Relaxed structures: ScAl3O6

A uniaxial stress strained ScAl3O6 along [0001]. Positive strain is tensile. The atoms and the rest of the lattice relaxed, so that the only stress is the imposed one.

ScAl3O6 (R3), +1.2% uniaxial strain along [0001], relaxed in PBEsol:
{"group": "R3", "cell": {"a": 4.906, "c": 13.38}, "sites": [["Al", "3a", 0, 0, 0.1521], ["Al", "3a", 0, 0, 0.6457], ["Al", "3a", 0, 0, 0.8504], ["O", "9b", 0.0077, 0.6896, 0.2458], ["O", "9b", 0.0239, 0.3933, 0.4173], ["Sc", "3a", 0, 0, 0.3626]]}

ScAl3O6 (R3), +2.4% uniaxial strain along [0001], relaxed in PBEsol:
{"group": "R3", "cell": {"a": 4.895, "c": 13.539}, "sites": [["Al", "3a", 0, 0, 0.1524], ["Al", "3a", 0, 0, 0.6457], ["Al", "3a", 0, 0, 0.8498], ["O", "9b", 0.0072, 0.6889, 0.2458], ["O", "9b", 0.0236, 0.3922, 0.4177], ["Sc", "3a", 0, 0, 0.3616]]}

ScAl3O6 (R3), +3.6% uniaxial strain along [0001], relaxed in PBEsol:
{"group": "R3", "cell": {"a": 4.885, "c": 13.698}, "sites": [["Al", "3a", 0, 0, 0.1507], ["Al", "3a", 0, 0, 0.3545], ["Al", "3a", 0, 0, 0.8472], ["O", "9b", 0.0217, 0.6734, 0.4208], ["O", "9b", 0.0578, 0.3567, 0.9153], ["Sc", "3a", 0, 0, 0.6393]]}

ScAl3O6 (R3), +3.6% uniaxial strain along [0001], other dimensions held, relaxed in PBEsol:
{"group": "R3", "cell": {"a": 4.918, "c": 13.698}, "sites": [["Al", "3a", 0, 0, 0.1524], ["Al", "3a", 0, 0, 0.6453], ["Al", "3a", 0, 0, 0.8493], ["O", "9b", 0.0068, 0.6887, 0.246], ["O", "9b", 0.0239, 0.391, 0.4181], ["Sc", "3a", 0, 0, 0.3608]]}
